Relaxed structures: CrSi2

Biaxial strain was applied to CrSi2 in the (0001) plane. Positive strain is tensile. The atoms and the rest of the lattice relaxed, so that the only stress is the imposed one.

CrSi2 (P6222), relaxed in HSE06 (VASP):
{"group": "P6_222", "cell": {"a": 4.348, "c": 6.275}, "sites": [["Cr", "3c", 0, 0.5, "2/3"], ["Si", "6i", 0.1661, 0.3321, 0]]}

CrSi2 (P6222), relaxed in WC (GPAW):
{"group": "P6_222", "cell": {"a": 4.382, "c": 6.332}, "sites": [["Cr", "3c", 0, 0.5, "2/3"], ["Si", "6i", 0.1664, 0.3328, 0]]}

CrSi2 (P6222), -1.5% biaxial strain in the (0001) plane, relaxed in HSE06 (VASP):
{"group": "P6_222", "cell": {"a": 4.282, "c": 6.326}, "sites": [["Cr", "3c", 0, 0.5, "2/3"], ["Si", "6i", 0.166, 0.3321, 0]]}

CrSi2 (P6222), -1.5% biaxial strain in the (0001) plane, relaxed in PBEsol (Quantum ESPRESSO):
{"group": "P6_222", "cell": {"a": 4.301, "c": 6.365}, "sites": [["Cr", "3c", 0, 0.5, "2/3"], ["Si", "6i", 0.1663, 0.3326, 0]]}

CrSi2 (P6222), -1.5% biaxial strain in the (0001) plane, relaxed in WC (GPAW):
{"group": "P6_222", "cell": {"a": 4.317, "c": 6.384}, "sites": [["Cr", "3c", 0, 0.5, "2/3"], ["Si", "6i", 0.1663, 0.3326, 0]]}

CrSi2 (P6222), -0.75% biaxial strain in the (0001) plane, relaxed in HSE06 (VASP):
{"group": "P6_222", "cell": {"a": 4.314, "c": 6.301}, "sites": [["Cr", "3c", 0, 0.5, "2/3"], ["Si", "6i", 0.166, 0.3321, 0]]}

CrSi2 (P6222), -0.75% biaxial strain in the (0001) plane, relaxed in PBEsol (Quantum ESPRESSO):
{"group": "P6_222", "cell": {"a": 4.334, "c": 6.339}, "sites": [["Cr", "3c", 0, 0.5, "2/3"], ["Si", "6i", 0.1664, 0.3327, 0]]}

CrSi2 (P6222), -0.75% biaxial strain in the (0001) plane, relaxed in r2SCAN (VASP):
{"group": "P6_222", "cell": {"a": 4.334, "c": 6.341}, "sites": [["Cr", "3c", 0, 0.5, "2/3"], ["Si", "6i", 0.1661, 0.3322, 0]]}

CrSi2 (P6222), -0.75% biaxial strain in the (0001) plane, relaxed in WC (GPAW):
{"group": "P6_222", "cell": {"a": 4.35, "c": 6.358}, "sites": [["Cr", "3c", 0, 0.5, "2/3"], ["Si", "6i", 0.1663, 0.3327, 0]]}

CrSi2 (P6222), +0.75% biaxial strain in the (0001) plane, relaxed in HSE06 (VASP):
{"group": "P6_222", "cell": {"a": 4.38, "c": 6.253}, "sites": [["Cr", "3c", 0, 0.5, "2/3"], ["Si", "6i", 0.1661, 0.3322, 0]]}

CrSi2 (P6222), +0.75% biaxial strain in the (0001) plane, relaxed in PBEsol (Quantum ESPRESSO):
{"group": "P6_222", "cell": {"a": 4.399, "c": 6.291}, "sites": [["Cr", "3c", 0, 0.5, "2/3"], ["Si", "6i", 0.1665, 0.333, 0]]}

CrSi2 (P6222), +0.75% biaxial strain in the (0001) plane, relaxed in r2SCAN (VASP):
{"group": "P6_222", "cell": {"a": 4.399, "c": 6.293}, "sites": [["Cr", "3c", 0, 0.5, "2/3"], ["Si", "6i", 0.1662, 0.3323, 0]]}

CrSi2 (P6222), +0.75% biaxial strain in the (0001) plane, relaxed in WC (GPAW):
{"group": "P6_222", "cell": {"a": 4.415, "c": 6.308}, "sites": [["Cr", "3c", 0, 0.5, "2/3"], ["Si", "6i", 0.1665, 0.3329, 0]]}

CrSi2 (P6222), +1.5% biaxial strain in the (0001) plane, relaxed in HSE06 (VASP):
{"group": "P6_222", "cell": {"a": 4.412, "c": 6.231}, "sites": [["Cr", "3c", 0, 0.5, "2/3"], ["Si", "6i", 0.1661, 0.3322, 0]]}

CrSi2 (P6222), +1.5% biaxial strain in the (0001) plane, relaxed in PBEsol (Quantum ESPRESSO):
{"group": "P6_222", "cell": {"a": 4.432, "c": 6.268}, "sites": [["Cr", "3c", 0, 0.5, "2/3"], ["Si", "6i", 0.1666, 0.3332, 0]]}

CrSi2 (P6222), +1.5% biaxial strain in the (0001) plane, relaxed in r2SCAN (VASP):
{"group": "P6_222", "cell": {"a": 4.432, "c": 6.27}, "sites": [["Cr", "3c", 0, 0.5, "2/3"], ["Si", "6i", 0.1662, 0.3325, 0]]}

CrSi2 (P6222), +1.5% biaxial strain in the (0001) plane, relaxed in WC (GPAW):
{"group": "P6_222", "cell": {"a": 4.448, "c": 6.284}, "sites": [["Cr", "3c", 0, 0.5, "2/3"], ["Si", "6i", 0.1665, 0.3331, 0]]}

CrSi2 (P6222), +1.5% biaxial strain in the (0001) plane, other dimensions held, relaxed in HSE06 (VASP):
{"group": "P6_222", "cell": {"a": 4.412, "c": 6.278}, "sites": [["Cr", "3c", 0, 0.5, "2/3"], ["Si", "6i", 0.166, 0.3321, 0]]}

CrSi2 (P6222), +1.5% biaxial strain in the (0001) plane, other dimensions held, relaxed in PBEsol (Quantum ESPRESSO):
{"group": "P6_222", "cell": {"a": 4.432, "c": 6.315}, "sites": [["Cr", "3c", 0, 0.5, "2/3"], ["Si", "6i", 0.1665, 0.333, 0]]}

CrSi2 (P6222), +1.5% biaxial strain in the (0001) plane, other dimensions held, relaxed in r2SCAN (VASP):
{"group": "P6_222", "cell": {"a": 4.432, "c": 6.316}, "sites": [["Cr", "3c", 0, 0.5, "2/3"], ["Si", "6i", 0.1662, 0.3323, 0]]}

CrSi2 (P6222), +1.5% biaxial strain in the (0001) plane, other dimensions held, relaxed in WC (GPAW):
{"group": "P6_222", "cell": {"a": 4.448, "c": 6.333}, "sites": [["Cr", "3c", 0, 0.5, "2/3"], ["Si", "6i", 0.1665, 0.333, 0]]}
